Relaxed structures: InAl3O6

In InAl3O6, one In atom in 4 was replaced by Cd, Sn or Pb. All runs used one cell of 40 atoms, in which the atoms and the lattice relaxed.

Cd substituting for In in InAl3O6 (R3), 1 in 4, spin-polarized, relaxed in PBEsol (VASP):
{"group": "R3", "cell": {"a": 9.94, "c": 13.337}, "sites": [["Al", "3a", 0, 0, 0.1558], ["Al", "3a", 0, 0, 0.6448], ["Al", "3a", 0, 0, 0.8512], ["Al", "9b", 0.1668, 0.8327, 0.1843], ["Al", "9b", 0.1669, 0.833, 0.4864], ["Al", "9b", 0.1671, 0.3348, 0.9787], ["Cd", "3a", 0, 0, 0.3706], ["In", "9b", 0.1668, 0.8326, 0.7008], ["O", "9b", 0.0104, 0.6711, 0.5779], ["O", "9b", 0.011, 0.1716, 0.5768], ["O", "9b", 0.036, 0.3581, 0.0834], ["O", "9b", 0.0362, 0.8589, 0.0839], ["O", "9b", 0.1365, 0.6797, 0.0846], ["O", "9b", 0.1539, 0.1307, 0.7508], ["O", "9b", 0.1611, 0.4893, 0.5771], ["O", "9b", 0.1649, 0.0065, 0.2413]]}

Sn substituting for In in InAl3O6 (R3), 1 in 4, spin-polarized, relaxed in PBEsol (VASP):
{"group": "R3", "cell": {"a": 9.962, "c": 13.321}, "sites": [["Al", "3a", 0, 0, 0.1532], ["Al", "3a", 0, 0, 0.6444], ["Al", "3a", 0, 0, 0.8503], ["Al", "9b", 0.0008, 0.501, 0.851], ["Al", "9b", 0.002, 0.5012, 0.6448], ["Al", "9b", 0.1671, 0.335, 0.4866], ["In", "9b", 0, 0.5005, 0.3684], ["O", "9b", 0.0104, 0.1716, 0.5764], ["O", "9b", 0.0116, 0.672, 0.577], ["O", "9b", 0.0361, 0.8589, 0.0842], ["O", "9b", 0.0367, 0.3576, 0.0839], ["O", "9b", 0.1356, 0.6783, 0.083], ["O", "9b", 0.1539, 0.1297, 0.7503], ["O", "9b", 0.1614, 0.4896, 0.5768], ["O", "9b", 0.162, 0.0064, 0.2441], ["Sn", "3a", 0, 0, 0.372]]}

Pb substituting for In in InAl3O6 (R3), 1 in 4, spin-polarized, relaxed in PBEsol (VASP):
{"group": "R3", "cell": {"a": 9.985, "c": 13.342}, "sites": [["Al", "3a", 0, 0, 0.1549], ["Al", "3a", 0, 0, 0.6447], ["Al", "3a", 0, 0, 0.8503], ["Al", "9b", 0.0024, 0.5009, 0.6443], ["Al", "9b", 0.0027, 0.5019, 0.851], ["Al", "9b", 0.1684, 0.3371, 0.4869], ["In", "9b", 0.1665, 0.832, 0.7017], ["O", "9b", 0.0101, 0.1708, 0.5753], ["O", "9b", 0.0123, 0.6717, 0.5777], ["O", "9b", 0.0358, 0.8602, 0.0839], ["O", "9b", 0.0366, 0.3584, 0.083], ["O", "9b", 0.1278, 0.679, 0.0841], ["O", "9b", 0.1527, 0.1303, 0.7502], ["O", "9b", 0.1621, 0.4897, 0.5765], ["O", "9b", 0.1652, 0.0079, 0.2419], ["Pb", "3a", 0, 0, 0.3803]]}
